Relaxed structures: MoN

A uniaxial stress strained MoN along [0001]. Positive strain is tensile. The atoms and the rest of the lattice relaxed, so that the only stress is the imposed one.

MoN (P63mc), -2% uniaxial strain along [0001], relaxed in PBE (VASP):
{"group": "P6_3mc", "cell": {"a": 5.784, "c": 5.559}, "sites": [["Mo", "2a", 0, 0, 0.4868], ["Mo", "6c", 0.0255, 0.5128, 0.9921], ["N", "2b", "1/3", "2/3", 0.7191], ["N", "6c", 0.1663, 0.3326, 0.2482]]}

MoN (P63mc), -1% uniaxial strain along [0001], relaxed in PBE (VASP):
{"group": "P6_3mc", "cell": {"a": 5.764, "c": 5.616}, "sites": [["Mo", "2a", 0, 0, 0.486], ["Mo", "6c", 0.0243, 0.5121, 0.9925], ["N", "2b", "1/3", "2/3", 0.7203], ["N", "6c", 0.1664, 0.3329, 0.2478]]}

MoN (P63mc), +1% uniaxial strain along [0001], relaxed in PBE (VASP):
{"group": "P6_3mc", "cell": {"a": 5.728, "c": 5.729}, "sites": [["Mo", "2a", 0, 0, 0.4837], ["Mo", "6c", 0.0218, 0.5109, 0.9932], ["N", "2b", "1/3", "2/3", 0.7225], ["N", "6c", 0.1666, 0.3332, 0.2471]]}

MoN (P63mc), +2% uniaxial strain along [0001], relaxed in PBE (VASP):
{"group": "P6_3mc", "cell": {"a": 5.712, "c": 5.786}, "sites": [["Mo", "2a", 0, 0, 0.4821], ["Mo", "6c", 0.0206, 0.5103, 0.9936], ["N", "2b", "1/3", "2/3", 0.7234], ["N", "6c", 0.1667, 0.3334, 0.2469]]}

MoN (P63mc), +2% uniaxial strain along [0001], other dimensions held, relaxed in PBE (VASP):
{"group": "P6_3mc", "cell": {"a": 5.745, "c": 5.786}, "sites": [["Mo", "2a", 0, 0, 0.4816], ["Mo", "6c", 0.0223, 0.5111, 0.9939], ["N", "2b", "1/3", "2/3", 0.7231], ["N", "6c", 0.1666, 0.3332, 0.2469]]}
